Relaxed structures: AlSCl

In AlSCl, one Al atom in 8 was replaced by Si, Zn or Hg. All runs used one cell of 24 atoms, in which the atoms and the lattice relaxed.

AlSCl (P21/m), relaxed in r2SCAN+D3(BJ):
{"group": "P2_1/m", "cell": {"a": 5.377, "b": 3.642, "c": 7.396, "beta": 90.51}, "sites": [["Al", "2e", 0.0273, 0.75, 0.8379], ["Cl", "2e", 0.2667, 0.75, 0.618], ["S", "2e", 0.2219, 0.75, 0.1194]]}

AlSCl (P21/m), relaxed in rVV10:
{"group": "P2_1/m", "cell": {"a": 5.324, "b": 3.676, "c": 7.4, "beta": 90.83}, "sites": [["Al", "2e", 0.0262, 0.75, 0.8351], ["Cl", "2e", 0.2699, 0.75, 0.6137], ["S", "2e", 0.2272, 0.75, 0.12]]}

Si substituting for Al in AlSCl (P21/m), 1 in 8, spin-polarized, relaxed in r2SCAN+D3(BJ):
24
Lattice="5.3459 0 -7.3004 5.3087 -7.4579 0.074 -5.3087 -7.4579 -0.074" pbc="T T T"
S 4.095 -10.031 -6.442
S 9.403 -6.749 -6.368
S 4.239 -6.457 -6.435
S 4.239 -2.865 -6.435
Al 0.216 -8.466 -6.188
Al 5.525 -8.314 -6.114
Al 5.596 -4.661 -6.121
Si 5.141 -12.119 -6.018
Cl 1.337 -4.661 -4.685
Cl 1.562 -12.119 -4.544
Cl 1.472 -8.373 -4.527
Cl 6.781 -8.407 -4.453
Cl 3.929 -10.283 -2.753
Cl -1.379 -6.498 -2.827
Cl 3.943 -6.532 -2.812
Cl 3.943 -2.79 -2.812
Al -0.198 -10.159 -1.159
Al -0.071 -6.502 -1.203
Al -0.071 -2.82 -1.203
Al 5.111 -6.621 -1.085
S 1.217 -8.375 -0.89
S 1.273 -4.661 -0.908
S 1.217 -0.947 -0.89
S 0.936 -12.119 -0.657

Si substituting for Al in AlSCl (P21/m), 1 in 8, spin-polarized, relaxed in rVV10:
24
Lattice="5.2846 0 -7.2738 5.2734 -7.5065 0.0925 -5.2734 -7.5065 -0.0925" pbc="T T T"
S 4.003 -10.116 -6.425
S 4.152 -6.506 -6.412
S 4.152 -2.877 -6.412
S 9.277 -6.773 -6.333
Al 0.17 -8.51 -6.162
Al 5.444 -8.38 -6.07
Al 5.518 -4.692 -6.074
Si 5.13 -12.198 -5.93
Cl 1.422 -4.692 -4.62
Cl 1.532 -12.198 -4.498
Cl 1.446 -8.417 -4.489
Cl 6.719 -8.473 -4.397
Cl -1.4 -6.54 -2.869
Cl 3.874 -10.349 -2.776
Cl 3.895 -6.559 -2.825
Cl 3.895 -2.824 -2.825
Al -0.188 -10.25 -1.181
Al -0.077 -6.55 -1.229
Al -0.077 -2.833 -1.229
Al 5.086 -6.639 -1.089
S 1.223 -8.438 -0.891
S 1.277 -4.692 -0.909
S 1.223 -0.945 -0.891
S 0.994 -12.198 -0.658

Zn substituting for Al in AlSCl (P21/m), 1 in 8, spin-polarized, relaxed in r2SCAN+D3(BJ):
24
Lattice="5.2631 0 -7.2205 5.3239 -7.3123 0.1493 -5.3239 -7.3123 -0.1493" pbc="T T T"
S 4.08 -13.744 -6.402
S 4.08 -10.021 -6.402
S 4.086 -6.387 -6.365
S 4.086 -2.753 -6.365
Al 0.093 -8.235 -6.2
Al 5.417 -8.218 -6.05
Al 5.418 -4.57 -6.019
Zn 5.243 -11.882 -5.67
Cl 1.395 -8.233 -4.569
Cl 1.393 -11.882 -4.527
Cl 6.719 -8.22 -4.42
Cl 1.478 -4.57 -4.368
Cl -1.467 -6.366 -2.825
Cl 3.857 -10.087 -2.676
Cl 3.903 -6.423 -2.743
Cl 3.903 -2.718 -2.743
Al -0.163 -10.029 -1.235
Al -0.131 -6.382 -1.214
Al -0.131 -2.759 -1.214
Al 5.161 -6.423 -1.086
S 1.134 -11.882 -0.867
S 1.194 -8.217 -0.91
S 1.214 -4.57 -0.867
S 1.194 -0.923 -0.91

Zn substituting for Al in AlSCl (P21/m), 1 in 8, spin-polarized, relaxed in rVV10:
24
Lattice="5.1971 0 -7.2239 5.2723 -7.3802 0.1604 -5.2723 -7.3802 -0.1604" pbc="T T T"
S 3.993 -13.876 -6.416
S 3.993 -10.11 -6.416
S 4.004 -6.447 -6.369
S 4.004 -2.778 -6.369
Al 0.071 -8.308 -6.193
Al 5.344 -8.297 -6.032
Al 5.343 -4.613 -6.005
Zn 5.088 -11.993 -5.563
Cl 1.388 -11.993 -4.508
Cl 1.384 -8.303 -4.542
Cl 6.657 -8.302 -4.382
Cl 1.484 -4.613 -4.351
Cl -1.472 -6.425 -2.867
Cl 3.847 -6.49 -2.763
Cl 3.847 -2.735 -2.763
Cl 3.8 -10.181 -2.707
Al -0.139 -10.143 -1.258
Al -0.123 -6.445 -1.235
Al -0.123 -2.78 -1.235
Al 5.133 -6.463 -1.098
S 1.196 -11.993 -0.935
S 1.21 -8.296 -0.906
S 1.228 -4.613 -0.868
S 1.21 -0.93 -0.906

Hg substituting for Al in AlSCl (P21/m), 1 in 8, spin-polarized, relaxed in r2SCAN+D3(BJ):
24
Lattice="5.2362 0 -7.2874 5.3392 -7.3505 0.1811 -5.3392 -7.3505 -0.1811" pbc="T T T"
S 3.974 -10.007 -6.54
S 9.313 -6.532 -6.359
S 4.061 -6.398 -6.449
S 4.061 -2.79 -6.449
Al 0.019 -8.286 -6.333
Al 5.358 -8.252 -6.152
Al 5.402 -4.594 -6.078
Hg 5.16 -11.945 -5.41
Cl 1.309 -8.218 -4.691
Cl 1.355 -11.945 -4.604
Cl 6.648 -8.32 -4.51
Cl 1.666 -4.594 -4.167
Cl 3.95 -6.506 -2.767
Cl -1.449 -6.373 -2.847
Cl 3.95 -2.682 -2.767
Cl 3.891 -10.166 -2.666
Al -0.177 -10.065 -1.258
Al -0.111 -6.4 -1.226
Al -0.111 -2.788 -1.226
Al 5.163 -6.474 -1.077
S 1.131 -11.945 -0.981
S 1.189 -8.253 -0.932
S 1.189 -0.935 -0.932
S 1.236 -4.594 -0.847

Hg substituting for Al in AlSCl (P21/m), 1 in 8, spin-polarized, relaxed in rVV10:
24
Lattice="5.1488 0 -7.3123 5.2612 -7.4274 0.1897 -5.2612 -7.4274 -0.1897" pbc="T T T"
S 3.859 -10.092 -6.575
S 3.956 -6.463 -6.473
S 3.956 -2.821 -6.473
S 9.12 -6.62 -6.386
Al 0.001 -8.377 -6.341
Al 5.262 -8.335 -6.152
Al 5.304 -4.642 -6.084
Hg 5.034 -12.07 -5.407
Cl 1.301 -8.302 -4.678
Cl 1.341 -12.07 -4.597
Cl 6.562 -8.41 -4.488
Cl 1.68 -4.642 -4.178
Cl -1.456 -6.443 -2.887
Cl 3.878 -6.597 -2.795
Cl 3.878 -2.687 -2.795
Cl 3.806 -10.269 -2.697
Al -0.154 -10.19 -1.279
Al -0.106 -6.472 -1.245
Al -0.106 -2.812 -1.245
Al 5.108 -6.522 -1.089
S 1.165 -12.07 -1
S 1.206 -8.34 -0.922
S 1.246 -4.642 -0.851
S 1.206 -0.944 -0.922
